Cs3InF6 (I4/mmm)

Cs3InF6 was modelled from Cs3TlF6 (I4/mmm) by replacing Tl by In.

Method
We optimised the atoms and lattice with plane-wave r2SCAN in VASP, keeping the symmetry. We then ran the hybrid HSE06 (VASP) on the result. For comparison we relaxed it with PBEsol (VASP).

Computing times, on virtual CPUs of a shared Intel Xeon server
Method | k-points | One run
r2SCAN (VASP) | 5×5×5 | not given
PBEsol (VASP) | 5×5×5 | not given
SCAN (GPAW) | 5×5×5 | 8.8 min on 4 CPUs
HLE17 (VASP) | 5×5×5 | not given
HSE06 (VASP) | 3×3×3 | not given
DD-RSH-CAM (VASP) | 3×3×3 | not given
HSE06+BSE (VASP) | 4×4×4 | not given
One run is the wall time to compute the 10-atom cell from scratch, at fixed geometry with those k-points, plus any analysis of its bands, orbitals and charges, which differs between methods. One run of DD-RSH-CAM (VASP) leaves out the run for its permittivity. The time of a method with +BSE in its name includes its semilocal bands and screening, but not the run whose gap it borrows.

A machine-learned potential finds that this structure, once disturbed, distorts and gains at least 62 meV per atom. Optical values are for the mean permittivity over polarisations, from direct transitions, broadened by 0.1 eV or more, and lack excitons, local fields and phonons. They have a k-mesh of their own (8×8×8), which can leave them a few per cent off. For HSE06 they come from the transitions of r2SCAN, all moved by the difference between the direct gaps, which can jump by a few tenths of an eV where that gap changes its k-point or its bands. The onset of absorption is not the band gap. In tests on known crystals, it was typically 23% too low in PBEsol and 8% too low in r2SCAN, but 9% too high with the hybrid HSE06. In tests on transparent crystals, the index at 589 nm was typically 11% too high in PBEsol and 6% too high in r2SCAN, and 3 or 4% off with the hybrid HSE06.

Structure
The crystal is tetragonal (I4/mmm). Its primitive cell in POSCAR format:
Cs3InF6
1.0
-3.3906 3.3906 5.0941
3.3906 -3.3906 5.0941
3.3906 3.3906 -5.0941
F Cs In
6 3 1
Direct
0.2877 0.2877 0
0.7123 0.7123 0
0.5 0.1967 0.6967
0.5 0.8033 0.3033
0.1967 0.5 0.6967
0.8033 0.5 0.3033
0 0 0
0.75 0.25 0.5
0.25 0.75 0.5
0.5 0.5 0

In has 6 F at 2.06 to 2.16 Å.

Properties
Property | r2SCAN | HSE06 | PBEsol
Band gap (eV) | 5.53 | 6.71 | 4.81
Formation energy (eV/atom) | −2.926 | n/a | −2.684
Volume per atom (Å³) | 23.43 | n/a | 23.33
Onset of strong absorption (10 per μm), in eV | 7.07 | 8.16 | 6.22
Reflectance at 589 nm (%) | 4.1 | 3.6 | 4.9
Refractive index at 589 nm | 1.50 | 1.47 | 1.57

In r2SCAN the gap is indirect; the valence edge is mainly F p. The hybrid DD-RSH-CAM in the program VASP disagrees on the band gap, giving 10.39 eV. LDA in the program GPAW disagrees on the volume per atom, giving 21.12 Å³. Excitons were added by the Bethe-Salpeter equation (HSE06+BSE, in VASP), on PBEsol bands moved rigidly to the gap of HSE06. In tests, such excitons' binding energies lay up to 35% above those of published calculations. The ions are held still. In a polar crystal their screening weakens the real binding, at times severalfold if it is well under 1 eV. The equation's k-mesh and limited bands can put its refractive index 5% off, or 10% near the absorption edge. HSE06's gap is often 1 to 3 eV too narrow in a wide-gap crystal, and about 1 eV in a thin film, which puts the excitons too low by as much, and an index up to 15% too high. In HSE06+BSE, the lowest direct exciton's binding energy is 1.83 eV, the lowest bright exciton's energy is 5.78 eV, the onset of strong absorption is 5.62 eV and the mean refractive index at 589 nm is 1.56. The binding energy counts from the smallest direct gap, and that exciton is dark or weak.

Stability
At 0 K, the machine-learned potential SevenNet-l3i5+D3(BJ) finds it unstable, with imaginary vibration at the zone centre (down to 115i cm⁻¹).